Relaxed structures: Sb

The crystal structure of Sb was changed from Pm-3m to P63/mmc or R-3m. The composition was held, and the atoms and the lattice relaxed within each structure's symmetry.

Sb (Pm-3m), unstable to distortion according to a learned potential, relaxed in PBE+D3 (CP2K):
{"group": "Pm-3m", "cell": {"a": 3.112}, "sites": [["Sb", "1a", 0, 0, 0]]}

Sb (P63/mmc), unstable to distortion according to a learned potential, relaxed in PBEsol (VASP):
{"group": "P6_3/mmc", "cell": {"a": 4.055, "c": 4.036}, "sites": [["Sb", "2c", "1/3", "2/3", 0.25]]}

Sb (P63/mmc), unstable to distortion according to a learned potential, relaxed in PBEsol+D3(BJ) (GPAW):
{"group": "P6_3/mmc", "cell": {"a": 3.959, "c": 4.004}, "sites": [["Sb", "2c", "1/3", "2/3", 0.25]]}

Sb (P63/mmc), unstable to distortion according to a learned potential, relaxed in PBE+D3 (CP2K):
{"group": "P6_3/mmc", "cell": {"a": 4.133, "c": 4.076}, "sites": [["Sb", "2c", "1/3", "2/3", 0.25]]}

Sb (R-3m), relaxed in PBE+D3 (CP2K):
{"group": "R-3m", "cell": {"a": 4.376, "c": 11.362}, "sites": [["Sb", "6c", 0, 0, 0.2661]]}
